Relaxed structures: KTlO2

In KTlO2, every K atom was replaced by Na, Rb or Cs. Each began in the structure of KTlO2, and the atoms and the lattice relaxed within its symmetry.

KTlO2 (R3m), relaxed in r2SCAN (VASP):
{"group": "R3m", "cell": {"a": 3.424, "c": 18.806}, "sites": [["K", "3a", 0, 0, 0.9997], ["O", "3a", 0, 0, 0.2275], ["O", "3a", 0, 0, 0.4308], ["Tl", "3a", 0, 0, 0.8292]]}

KTlO2 (R3m), relaxed in PBEsol (VASP):
{"group": "R3m", "cell": {"a": 3.418, "c": 18.702}, "sites": [["K", "3a", 0, 0, 0.0001], ["O", "3a", 0, 0, 0.5697], ["O", "3a", 0, 0, 0.7722], ["Tl", "3a", 0, 0, 0.1708]]}

KTlO2 (R3m), relaxed in SOGGA (VASP):
{"group": "R3m", "cell": {"a": 3.408, "c": 18.677}, "sites": [["K", "3a", 0, 0, 0.0001], ["O", "3a", 0, 0, 0.5697], ["O", "3a", 0, 0, 0.7722], ["Tl", "3a", 0, 0, 0.1708]]}

NaTlO2 (R3m), relaxed in PBEsol (VASP):
{"group": "R3m", "cell": {"a": 3.335, "c": 17.284}, "sites": [["Na", "3a", 0, 0, 0.9988], ["O", "3a", 0, 0, 0.5782], ["O", "3a", 0, 0, 0.7648], ["Tl", "3a", 0, 0, 0.171]]}

NaTlO2 (R3m), relaxed in SOGGA (VASP):
{"group": "R3m", "cell": {"a": 3.324, "c": 17.262}, "sites": [["Na", "3a", 0, 0, 0.9989], ["O", "3a", 0, 0, 0.5782], ["O", "3a", 0, 0, 0.7647], ["Tl", "3a", 0, 0, 0.171]]}

RbTlO2 (R3m), relaxed in PBEsol (VASP):
{"group": "R3m", "cell": {"a": 3.457, "c": 19.416}, "sites": [["O", "3a", 0, 0, 0.5662], ["O", "3a", 0, 0, 0.7756], ["Rb", "3a", 0, 0, 0.0003], ["Tl", "3a", 0, 0, 0.1707]]}

RbTlO2 (R3m), relaxed in SOGGA (VASP):
{"group": "R3m", "cell": {"a": 3.446, "c": 19.375}, "sites": [["O", "3a", 0, 0, 0.5662], ["O", "3a", 0, 0, 0.7755], ["Rb", "3a", 0, 0, 0.0003], ["Tl", "3a", 0, 0, 0.1707]]}

CsTlO2 (R3m), relaxed in PBEsol (VASP):
{"group": "R3m", "cell": {"a": 3.52, "c": 20.228}, "sites": [["Cs", "3a", 0, 0, 0.0001], ["O", "3a", 0, 0, 0.5623], ["O", "3a", 0, 0, 0.7797], ["Tl", "3a", 0, 0, 0.1706]]}

CsTlO2 (R3m), relaxed in SOGGA (VASP):
{"group": "R3m", "cell": {"a": 3.507, "c": 20.158}, "sites": [["Cs", "3a", 0, 0, 0.9998], ["O", "3a", 0, 0, 0.2204], ["O", "3a", 0, 0, 0.4376], ["Tl", "3a", 0, 0, 0.8294]]}

RbTlO2 (R3m), held on the lattice of KTlO2, relaxed in r2SCAN (VASP):
{"group": "R3m", "cell": {"a": 3.424, "c": 18.807}, "sites": [["O", "3a", 0, 0, 0.5668], ["O", "3a", 0, 0, 0.7746], ["Rb", "3a", 0, 0, 0.0006], ["Tl", "3a", 0, 0, 0.1708]]}

RbTlO2 (R3m), held on the lattice of KTlO2, relaxed in PBEsol (VASP):
{"group": "R3m", "cell": {"a": 3.418, "c": 18.702}, "sites": [["O", "3a", 0, 0, 0.5674], ["O", "3a", 0, 0, 0.7741], ["Rb", "3a", 0, 0, 0.0004], ["Tl", "3a", 0, 0, 0.1709]]}

RbTlO2 (R3m), held on the lattice of KTlO2, relaxed in SOGGA (VASP):
{"group": "R3m", "cell": {"a": 3.408, "c": 18.678}, "sites": [["O", "3a", 0, 0, 0.226], ["O", "3a", 0, 0, 0.4326], ["Rb", "3a", 0, 0, 0.9995], ["Tl", "3a", 0, 0, 0.8291]]}
